Relaxed structures: InTaO4

In InTaO4, every In atom was replaced by Al or Ga. Each began in the structure of InTaO4, and the atoms and the lattice relaxed within its symmetry.

InTaO4 (C2/m), relaxed in r2SCAN+rVV10:
{"group": "C2/m", "cell": {"a": 13.218, "b": 3.882, "c": 6.933, "beta": 107.4}, "sites": [["In", "4i", 0.1928, 0, 0.2953], ["O", "4i", 0.0512, 0, 0.373], ["O", "4i", 0.1261, 0.5, 0.6926], ["O", "4i", 0.1309, 0, 0.9865], ["O", "4i", 0.2466, 0, 0.6477], ["Ta", "4i", 0.0994, 0, 0.7133]]}

AlTaO4 (C2/m), relaxed in r2SCAN:
{"group": "C2/m", "cell": {"a": 12.13, "b": 3.778, "c": 6.457, "beta": 107.69}, "sites": [["Al", "4i", 0.201, 0, 0.3208], ["O", "4i", 0.0576, 0, 0.3646], ["O", "4i", 0.1413, 0, 0.026], ["O", "4i", 0.1415, 0.5, 0.7026], ["O", "4i", 0.2377, 0.5, 0.358], ["Ta", "4i", 0.1057, 0, 0.7334]]}

AlTaO4 (C2/m), relaxed in r2SCAN+rVV10:
{"group": "C2/m", "cell": {"a": 12.104, "b": 3.771, "c": 6.448, "beta": 107.72}, "sites": [["Al", "4i", 0.2009, 0, 0.3209], ["O", "4i", 0.0578, 0, 0.3651], ["O", "4i", 0.1412, 0, 0.0263], ["O", "4i", 0.1414, 0.5, 0.702], ["O", "4i", 0.2373, 0.5, 0.3575], ["Ta", "4i", 0.1057, 0, 0.7334]]}

GaTaO4 (C2/m), relaxed in r2SCAN+rVV10:
{"group": "C2/m", "cell": {"a": 12.455, "b": 3.796, "c": 6.587, "beta": 107.9}, "sites": [["Ga", "4i", 0.1964, 0, 0.3131], ["O", "4i", 0.055, 0, 0.3683], ["O", "4i", 0.1368, 0.5, 0.7005], ["O", "4i", 0.138, 0, 0.0157], ["O", "4i", 0.2412, 0.5, 0.3538], ["Ta", "4i", 0.1046, 0, 0.7285]]}

GaTaO4 (C2/m), held on the lattice of InTaO4, relaxed in r2SCAN:
{"group": "C2/m", "cell": {"a": 13.254, "b": 3.889, "c": 6.949, "beta": 107.43}, "sites": [["Ga", "4i", 0.1924, 0, 0.3113], ["O", "4i", 0.05, 0, 0.3558], ["O", "4i", 0.1318, 0.5, 0.7053], ["O", "4i", 0.1405, 0, 0.0112], ["O", "4i", 0.2487, 0.5, 0.3592], ["Ta", "4i", 0.1023, 0, 0.7348]]}

GaTaO4 (C2/m), held on the lattice of InTaO4, relaxed in PBEsol:
{"group": "C2/m", "cell": {"a": 13.286, "b": 3.882, "c": 6.939, "beta": 107.46}, "sites": [["Ga", "4i", 0.1922, 0, 0.3095], ["O", "4i", 0.0505, 0, 0.3598], ["O", "4i", 0.132, 0.5, 0.7041], ["O", "4i", 0.1393, 0, 0.0087], ["O", "4i", 0.249, 0.5, 0.3586], ["Ta", "4i", 0.102, 0, 0.7312]]}

GaTaO4 (C2/m), held on the lattice of InTaO4, relaxed in r2SCAN+rVV10:
{"group": "C2/m", "cell": {"a": 13.219, "b": 3.882, "c": 6.933, "beta": 107.4}, "sites": [["Ga", "4i", 0.1927, 0, 0.3104], ["O", "4i", 0.0505, 0, 0.3578], ["O", "4i", 0.1325, 0.5, 0.7041], ["O", "4i", 0.1403, 0, 0.0104], ["O", "4i", 0.2482, 0.5, 0.3584], ["Ta", "4i", 0.1024, 0, 0.7332]]}
